Trigonal KLiSO from first principles

The starting structure is that of LiO (P6_3/mmc), with half of the O replaced by S and half of the Li replaced by K in one ordered arrangement.

Quantum ESPRESSO relaxed the cell in PBE, with GBRV 1.5 ultrasoft PBE pseudopotentials, cutoffs of 45 Ry for the orbitals and 360 Ry for the density, and Gaussian smearing of 0.02 eV. That geometry also served for G0W0@PBE (VASP). A copy was also relaxed with the machine-learned potential SevenNet-0 and LAK (VASP).

Computing times, on virtual CPUs of a shared server
Method | k-points | One run
PBE (Quantum ESPRESSO) | 7×7×3 | 3.2 min on 1 CPU
LAK (VASP) | 7×7×3 | not given
HSE06 (VASP) | 4×4×2 | not given
G0W0@PBE (VASP) | 3×3×1 | not given
SevenNet-0 | n/a | under 1 s on 1 CPU
One run is the wall time to compute the 8-atom cell from scratch, at fixed geometry with those k-points, plus any analysis of its bands, orbitals and charges, which differs between methods.

A machine-learned potential finds that this structure, once disturbed, distorts and gains at least 129 meV per atom. The G0W0@PBE gap is rough, as its k-mesh is coarse. The formation energy's elemental references include the S8 molecule.

The crystal is trigonal (P3m1). Its primitive cell in extended XYZ format, in Å:
8
Lattice="4.4243 0 0 -2.2122 3.8316 0 0 0 9.9496" pbc="T T T"
Li 0 0 1.761
Li 0 2.554 0.247
O 2.212 1.277 3.114
O 0 2.554 8.457
S 0 2.554 6.739
S 2.212 1.277 1.439
K 0 0 4.927
K 2.212 1.277 8.14

Band gap (eV): PBE gives 0.70, G0W0@PBE gives 2.74, LAK gives 0.79
Formation energy (eV/atom): PBE gives −1.015, SevenNet-0 gives −0.993, LAK gives −1.193
Volume per atom (Å³): PBE gives 21.08, SevenNet-0 gives 21.72, LAK gives 20.45
Harmonic-mean electron mass (m_e): PBE gives 0.842

In PBE the gap is direct; the valence edge is mainly S p and O p.

At 0 K, SevenNet-0 finds it unstable, with imaginary vibration at the zone centre (down to 45i cm⁻¹).